Relaxed structures: InAlPAs

Biaxial strain was applied to InAlPAs in the (0001) plane. Positive strain is tensile. Indices refer to the conventional cell of the ordered crystal (R3m). The atoms and the rest of the lattice relaxed, so that the only stress is the imposed one.

InAlPAs (R3m), -2% biaxial strain in the (0001) plane, relaxed in PBEsol (VASP):
{"group": "R3m", "cell": {"a": 3.993, "c": 20.337}, "sites": [["Al", "3a", 0, 0, 0.9979], ["As", "3a", 0, 0, 0.118], ["In", "3a", 0, 0, 0.5046], ["P", "3a", 0, 0, 0.6295]]}

InAlPAs (R3m), -1% biaxial strain in the (0001) plane, relaxed in PBEsol (VASP):
{"group": "R3m", "cell": {"a": 4.034, "c": 20.214}, "sites": [["Al", "3a", 0, 0, 0.0024], ["As", "3a", 0, 0, 0.8815], ["In", "3a", 0, 0, 0.496], ["P", "3a", 0, 0, 0.3701]]}

InAlPAs (R3m), +1% biaxial strain in the (0001) plane, relaxed in PBEsol (VASP):
{"group": "R3m", "cell": {"a": 4.115, "c": 19.982}, "sites": [["Al", "3a", 0, 0, 0.003], ["As", "3a", 0, 0, 0.8805], ["In", "3a", 0, 0, 0.4971], ["P", "3a", 0, 0, 0.3694]]}

InAlPAs (R3m), +2% biaxial strain in the (0001) plane, relaxed in PBEsol (VASP):
{"group": "R3m", "cell": {"a": 4.156, "c": 19.872}, "sites": [["Al", "3a", 0, 0, 0.9968], ["As", "3a", 0, 0, 0.12], ["In", "3a", 0, 0, 0.5023], ["P", "3a", 0, 0, 0.6309]]}

InAlPAs (R3m), +2% biaxial strain in the (0001) plane, other dimensions held, relaxed in PBEsol (VASP):
{"group": "R3m", "cell": {"a": 4.156, "c": 20.096}, "sites": [["Al", "3a", 0, 0, 0.9972], ["As", "3a", 0, 0, 0.1198], ["In", "3a", 0, 0, 0.5026], ["P", "3a", 0, 0, 0.6305]]}
